Relaxed structures: Cd2Zn3O5

In Cd2Zn3O5, every Cd atom was replaced by Cu or Sn. Each began in the structure of Cd2Zn3O5, and the atoms and the lattice relaxed within its symmetry.

Cd2Zn3O5 (R3m), relaxed in r2SCAN:
{"group": "R3m", "cell": {"a": 3.328, "c": 42.02}, "sites": [["Cd", "3a", 0, 0, 0.5999], ["Cd", "3a", 0, 0, 0.7972], ["O", "3a", 0, 0, 0.1538], ["O", "3a", 0, 0, 0.3505], ["O", "3a", 0, 0, 0.5478], ["O", "3a", 0, 0, 0.745], ["O", "3a", 0, 0, 0.9565], ["Zn", "3a", 0, 0, 0.0025], ["Zn", "3a", 0, 0, 0.1998], ["Zn", "3a", 0, 0, 0.397]]}

Cd2Zn3O5 (R3m), relaxed in HSEsol:
{"group": "R3m", "cell": {"a": 3.307, "c": 41.569}, "sites": [["Cd", "3a", 0, 0, 0.2026], ["Cd", "3a", 0, 0, 0.4], ["O", "3a", 0, 0, 0.0439], ["O", "3a", 0, 0, 0.2547], ["O", "3a", 0, 0, 0.4521], ["O", "3a", 0, 0, 0.6496], ["O", "3a", 0, 0, 0.8465], ["Zn", "3a", 0, 0, 0.6029], ["Zn", "3a", 0, 0, 0.8002], ["Zn", "3a", 0, 0, 0.9976]]}

Cu2Zn3O5 (R3m), relaxed in r2SCAN:
{"group": "R3m", "cell": {"a": 3.194, "c": 39.233}, "sites": [["Cu", "3a", 0, 0, 0.6011], ["Cu", "3a", 0, 0, 0.801], ["O", "3a", 0, 0, 0.1496], ["O", "3a", 0, 0, 0.3496], ["O", "3a", 0, 0, 0.5494], ["O", "3a", 0, 0, 0.7497], ["O", "3a", 0, 0, 0.9491], ["Zn", "3a", 0, 0, 0.2004], ["Zn", "3a", 0, 0, 0.4004], ["Zn", "3a", 0, 0, 0.9997]]}

Cu2Zn3O5 (R3m), relaxed in PBEsol:
{"group": "R3m", "cell": {"a": 3.189, "c": 39.142}, "sites": [["Cu", "3a", 0, 0, 0.6011], ["Cu", "3a", 0, 0, 0.801], ["O", "3a", 0, 0, 0.1495], ["O", "3a", 0, 0, 0.3497], ["O", "3a", 0, 0, 0.5496], ["O", "3a", 0, 0, 0.7499], ["O", "3a", 0, 0, 0.9489], ["Zn", "3a", 0, 0, 0.2003], ["Zn", "3a", 0, 0, 0.4004], ["Zn", "3a", 0, 0, 0.9995]]}

Cu2Zn3O5 (R3m), relaxed in HSEsol:
{"group": "R3m", "cell": {"a": 3.166, "c": 39.149}, "sites": [["Cu", "3a", 0, 0, 0.6014], ["Cu", "3a", 0, 0, 0.8012], ["O", "3a", 0, 0, 0.1491], ["O", "3a", 0, 0, 0.3494], ["O", "3a", 0, 0, 0.5491], ["O", "3a", 0, 0, 0.7494], ["O", "3a", 0, 0, 0.9491], ["Zn", "3a", 0, 0, 0.0001], ["Zn", "3a", 0, 0, 0.2007], ["Zn", "3a", 0, 0, 0.4005]]}

Cu2Zn3O5 (R3m), relaxed in HSE06:
{"group": "R3m", "cell": {"a": 3.2, "c": 39.643}, "sites": [["Cu", "3a", 0, 0, 0.6014], ["Cu", "3a", 0, 0, 0.8012], ["O", "3a", 0, 0, 0.1491], ["O", "3a", 0, 0, 0.3493], ["O", "3a", 0, 0, 0.549], ["O", "3a", 0, 0, 0.7492], ["O", "3a", 0, 0, 0.9492], ["Zn", "3a", 0, 0, 0.0003], ["Zn", "3a", 0, 0, 0.2007], ["Zn", "3a", 0, 0, 0.4005]]}

Sn2Zn3O5 (R3m), unstable to distortion according to a learned potential, relaxed in r2SCAN:
{"group": "R3m", "cell": {"a": 3.273, "c": 46.185}, "sites": [["O", "3a", 0, 0, 0.155], ["O", "3a", 0, 0, 0.3501], ["O", "3a", 0, 0, 0.543], ["O", "3a", 0, 0, 0.7385], ["O", "3a", 0, 0, 0.9617], ["Sn", "3a", 0, 0, 0.6028], ["Sn", "3a", 0, 0, 0.7965], ["Zn", "3a", 0, 0, 0.0068], ["Zn", "3a", 0, 0, 0.2006], ["Zn", "3a", 0, 0, 0.3951]]}

Sn2Zn3O5 (R3m), unstable to distortion according to a learned potential, relaxed in PBEsol:
{"group": "R3m", "cell": {"a": 3.266, "c": 45.399}, "sites": [["O", "3a", 0, 0, 0.1552], ["O", "3a", 0, 0, 0.3508], ["O", "3a", 0, 0, 0.5443], ["O", "3a", 0, 0, 0.7403], ["O", "3a", 0, 0, 0.9613], ["Sn", "3a", 0, 0, 0.601], ["Sn", "3a", 0, 0, 0.7954], ["Zn", "3a", 0, 0, 0.0058], ["Zn", "3a", 0, 0, 0.2004], ["Zn", "3a", 0, 0, 0.3955]]}

Sn2Zn3O5 (R3m), unstable to distortion according to a learned potential, relaxed in HSEsol:
{"group": "R3m", "cell": {"a": 3.253, "c": 45.767}, "sites": [["O", "3a", 0, 0, 0.0389], ["O", "3a", 0, 0, 0.2618], ["O", "3a", 0, 0, 0.4563], ["O", "3a", 0, 0, 0.6504], ["O", "3a", 0, 0, 0.8448], ["Sn", "3a", 0, 0, 0.2032], ["Sn", "3a", 0, 0, 0.3974], ["Zn", "3a", 0, 0, 0.6049], ["Zn", "3a", 0, 0, 0.7992], ["Zn", "3a", 0, 0, 0.9932]]}

Sn2Zn3O5 (R3m), unstable to distortion according to a learned potential, relaxed in HSE06:
{"group": "R3m", "cell": {"a": 3.292, "c": 47.659}, "sites": [["O", "3a", 0, 0, 0.1548], ["O", "3a", 0, 0, 0.3484], ["O", "3a", 0, 0, 0.542], ["O", "3a", 0, 0, 0.7356], ["O", "3a", 0, 0, 0.9614], ["Sn", "3a", 0, 0, 0.605], ["Sn", "3a", 0, 0, 0.7984], ["Zn", "3a", 0, 0, 0.0082], ["Zn", "3a", 0, 0, 0.2014], ["Zn", "3a", 0, 0, 0.3947]]}

Cu2Zn3O5 (R3m), held on the lattice of Cd2Zn3O5, relaxed in r2SCAN:
{"group": "R3m", "cell": {"a": 3.328, "c": 42.019}, "sites": [["Cu", "3a", 0, 0, 0.199], ["Cu", "3a", 0, 0, 0.3967], ["O", "3a", 0, 0, 0.05], ["O", "3a", 0, 0, 0.2517], ["O", "3a", 0, 0, 0.4522], ["O", "3a", 0, 0, 0.6507], ["O", "3a", 0, 0, 0.852], ["Zn", "3a", 0, 0, 0.5996], ["Zn", "3a", 0, 0, 0.799], ["Zn", "3a", 0, 0, 0.9991]]}

Cu2Zn3O5 (R3m), held on the lattice of Cd2Zn3O5, relaxed in PBEsol:
{"group": "R3m", "cell": {"a": 3.321, "c": 41.912}, "sites": [["Cu", "3a", 0, 0, 0.6025], ["Cu", "3a", 0, 0, 0.801], ["O", "3a", 0, 0, 0.1485], ["O", "3a", 0, 0, 0.3494], ["O", "3a", 0, 0, 0.5484], ["O", "3a", 0, 0, 0.7489], ["O", "3a", 0, 0, 0.9495], ["Zn", "3a", 0, 0, 0.0005], ["Zn", "3a", 0, 0, 0.2008], ["Zn", "3a", 0, 0, 0.4005]]}

Cu2Zn3O5 (R3m), held on the lattice of Cd2Zn3O5, relaxed in HSEsol:
{"group": "R3m", "cell": {"a": 3.307, "c": 41.569}, "sites": [["Cu", "3a", 0, 0, 0.6052], ["Cu", "3a", 0, 0, 0.8009], ["O", "3a", 0, 0, 0.1462], ["O", "3a", 0, 0, 0.3488], ["O", "3a", 0, 0, 0.5467], ["O", "3a", 0, 0, 0.7473], ["O", "3a", 0, 0, 0.9501], ["Zn", "3a", 0, 0, 0.002], ["Zn", "3a", 0, 0, 0.2022], ["Zn", "3a", 0, 0, 0.4007]]}

Cu2Zn3O5 (R3m), held on the lattice of Cd2Zn3O5, relaxed in HSE06:
{"group": "R3m", "cell": {"a": 3.348, "c": 41.934}, "sites": [["Cu", "3a", 0, 0, 0.2024], ["Cu", "3a", 0, 0, 0.3871], ["O", "3a", 0, 0, 0.0461], ["O", "3a", 0, 0, 0.2545], ["O", "3a", 0, 0, 0.4577], ["O", "3a", 0, 0, 0.6498], ["O", "3a", 0, 0, 0.8602], ["Zn", "3a", 0, 0, 0.5995], ["Zn", "3a", 0, 0, 0.7972], ["Zn", "3a", 0, 0, 0.9955]]}
